Relaxed structures: Eu2H3Cl

One point defect at a time was put into Eu2H3Cl: H vacancy (12-fold site); Cl vacancy; Eu vacancy. The perfect cell has 24 atoms. Its lattice was held, and the atoms relaxed.

Eu2H3Cl (P-3m1), spin-polarized, relaxed in B3LYP:
{"group": "P-3m1", "cell": {"a": 4.11, "c": 7.015}, "sites": [["Cl", "1b", 0, 0, 0.5], ["Eu", "2d", "1/3", "2/3", 0.1976], ["H", "1a", 0, 0, 0], ["H", "2d", "1/3", "2/3", 0.8479]]}

A neutral H vacancy (12-fold site) in Eu2H3Cl (P-3m1), 24-atom cell, spin-polarized, relaxed in PBEsol:
{"group": "C2/m", "cell": {"a": 13.108, "b": 7.876, "c": 9.459, "beta": 133.86}, "sites": [["Cl", "4h", 0, 0.254, 0.5], ["Cl", "4i", 0.2493, 0.5, 0.9973], ["Eu", "4i", 0.0636, 0, 0.3379], ["Eu", "4i", 0.0655, 0.5, 0.3334], ["Eu", "8j", 0.189, 0.2535, 0.1688], ["H", "2b", 0, 0.5, 0], ["H", "4f", 0.25, 0.25, 0.5], ["H", "4i", 0.2345, 0, 0.3253], ["H", "4i", 0.2435, 0.5, 0.3335], ["H", "8j", 0.0085, 0.2441, 0.163]]}

A neutral H vacancy (12-fold site) in Eu2H3Cl (P-3m1), 24-atom cell, spin-polarized, relaxed in r2SCAN:
{"group": "C2/m", "cell": {"a": 13.51, "b": 8.042, "c": 9.702, "beta": 134.12}, "sites": [["Cl", "4h", 0, 0.253, 0.5], ["Cl", "4i", 0.2492, 0.5, 0.998], ["Eu", "4i", 0.066, 0, 0.3374], ["Eu", "4i", 0.0672, 0.5, 0.3334], ["Eu", "8j", 0.1867, 0.2531, 0.1686], ["H", "2b", 0, 0.5, 0], ["H", "4f", 0.25, 0.25, 0.5], ["H", "4i", 0.2364, 0, 0.3258], ["H", "4i", 0.2441, 0.5, 0.3335], ["H", "8j", 0.0074, 0.2444, 0.1632]]}

A neutral Cl vacancy in Eu2H3Cl (P-3m1), 24-atom cell, spin-polarized, relaxed in PBEsol:
{"group": "C2/m", "cell": {"a": 13.108, "b": 7.876, "c": 9.459, "beta": 133.86}, "sites": [["Cl", "2b", 0, 0.5, 0], ["Cl", "4f", 0.25, 0.25, 0.5], ["Eu", "4i", 0.1854, 0, 0.6668], ["Eu", "4i", 0.1861, 0.5, 0.6693], ["Eu", "8j", 0.0634, 0.2471, 0.8352], ["H", "4h", 0, 0.2484, 0.5], ["H", "4i", 0.0065, 0.5, 0.6678], ["H", "4i", 0.0066, 0, 0.6653], ["H", "4i", 0.2468, 0, 0.9984], ["H", "8j", 0.2412, 0.2492, 0.8329]]}

A neutral Cl vacancy in Eu2H3Cl (P-3m1), 24-atom cell, spin-polarized, relaxed in r2SCAN:
{"group": "C2/m", "cell": {"a": 13.51, "b": 8.042, "c": 9.702, "beta": 134.12}, "sites": [["Cl", "2b", 0, 0.5, 0], ["Cl", "4f", 0.25, 0.25, 0.5], ["Eu", "4i", 0.1834, 0, 0.6666], ["Eu", "4i", 0.1846, 0.5, 0.6675], ["Eu", "8j", 0.0657, 0.2493, 0.8337], ["H", "4h", 0, 0.2481, 0.5], ["H", "4i", 0.0048, 0, 0.6667], ["H", "4i", 0.0066, 0.5, 0.6668], ["H", "4i", 0.247, 0, 0.9988], ["H", "8j", 0.2443, 0.25, 0.8334]]}

A neutral Eu vacancy in Eu2H3Cl (P-3m1), 24-atom cell, spin-polarized, relaxed in PBEsol:
23
Lattice="-3.9378 0 -6.5539 3.9378 0 -6.5539 3.9378 -6.8205 0" pbc="T T T"
Cl 1.917 -3.362 -9.774
Cl 0 -0.094 -9.725
Eu 3.938 -2.286 -7.901
Eu 1.944 -5.659 -7.834
Eu 5.931 -5.659 -7.834
Eu 0 -2.33 -7.802
H 0 -4.57 -7.723
H 3.938 -4.565 -7.519
H -1.961 -1.127 -7.522
H 1.961 -1.127 -7.522
H 2.133 -3.321 -6.666
H 5.742 -3.321 -6.666
H 3.938 -0.184 -6.691
H 3.938 -6.819 -6.565
H 2.059 -5.728 -5.581
H 5.817 -5.728 -5.581
H 3.938 -2.27 -5.556
H 0 -2.16 -5.549
Eu 3.938 -4.527 -5.192
Eu -1.987 -1.134 -5.195
Eu 1.987 -1.134 -5.195
Cl 0 -0.009 -3.268
Cl 2.021 -3.362 -3.22

A neutral Eu vacancy in Eu2H3Cl (P-3m1), 24-atom cell, spin-polarized, relaxed in r2SCAN:
23
Lattice="-4.021 0 -6.755 4.021 0 -6.755 4.021 -6.9646 0" pbc="T T T"
Cl 1.941 -3.416 -10.064
Cl 0 -0.121 -10.019
Eu 4.021 -2.336 -8.121
Eu 1.982 -5.776 -8.045
Eu 6.06 -5.776 -8.045
H 0 -4.667 -7.982
Eu 0 -2.383 -8.017
H 4.021 -4.664 -7.762
H -2 -1.149 -7.751
H 2 -1.149 -7.751
H 2.184 -3.393 -6.879
H 5.858 -3.393 -6.879
H 4.021 -0.193 -6.901
H 4.021 -6.958 -6.788
H 2.119 -5.859 -5.756
H 5.923 -5.859 -5.756
H 4.021 -2.319 -5.708
H 0 -2.184 -5.732
Eu 4.021 -4.624 -5.369
Eu -2.029 -1.158 -5.372
Eu 2.029 -1.158 -5.372
Cl 0 -0.015 -3.367
Cl 2.08 -3.416 -3.309
